Computed properties of Ba3MgC4N8 (R-3m)

Ba3MgC4N8 was derived from MgCN2 (R-3m) by replacing 75% of the Mg by Ba in an ordered pattern.

How was it computed?
HSE06: hybrid DFT (VASP), gave the structure
G0W0@r2SCAN: many-body GW (VASP), at the HSE06 geometry
r2SCAN: meta-GGA DFT (VASP), relaxed for itself

Computing times, on virtual CPUs of a shared Intel Xeon server
Method | k-points | One run
HSE06 (VASP) | 3×3×3 | 7.7 min on 16 CPUs
r2SCAN (VASP) | 5×5×5 | 5.1 min on 2 CPUs
revTPSS (VASP) | 5×5×5 | 11 min on 1 CPU
TM (VASP) | 5×5×5 | 3.4 min on 4 CPUs
N12-SX (VASP) | 3×3×3 | 8.1 min on 12 CPUs
G0W0@r2SCAN (VASP) | 2×2×2 | 12 min on 16 CPUs
evGW0@PBEsol (VASP) | 2×2×2 | 11 min on 16 CPUs
One run is the wall time to compute the 16-atom cell from scratch, at fixed geometry with those k-points, plus any analysis of its bands, orbitals and charges, which differs between methods. Semilocal runs correct the energies, forces and stresses of HSE06 (VASP) and N12-SX (VASP) for a coarse k-mesh, and a single run's time leaves them out.

The G0W0@r2SCAN gap is rough, as its basis and k-mesh aren't fully converged. The formation energy's elemental references include diamond-cubic C. The HSE06 k-mesh is coarse, which can put its gap about 0.05 eV off.

Where are the atoms?
{"space_group": "R-3m (No. 166, hexagonal axes)", "abc_angstrom": [8.173, 8.173, 14.547], "angles": [90, 90, 120], "sites": [["C", "9d", 0, 0.5, 0.5], ["C", "3b", 0, 0, 0.5], ["N", "18h", 0.282, 0.141, 0.0858], ["N", "6c", 0, 0, 0.4162], ["Ba", "9e", 0, 0.5, 0], ["Mg", "3a", 0, 0, 0]]}

Ba has 6 N at 2.65 to 2.85 Å; Mg has 6 N at 2.35 Å.

What is known of its stability?
At 0 K, PBEsol in the program VASP finds it unstable, with imaginary vibration at the zone centre (down to 33i cm⁻¹).

What does the calculation predict?
Property | Method and value
Band gap (eV) | HSE06 gives 3.75, G0W0@r2SCAN gives 4.29, r2SCAN gives 2.86
Formation energy (eV/atom) | HSE06 gives −0.750, r2SCAN gives −0.871
Volume per atom (Å³) | HSE06 gives 17.53, r2SCAN gives 17.47
Harmonic-mean electron mass (m_e) | r2SCAN gives 0.590
Harmonic-mean hole mass (m_e) | r2SCAN gives 1.14

In HSE06 the gap is indirect. The self-consistent evGW0@PBEsol in the program VASP gives a band gap of 4.29 eV.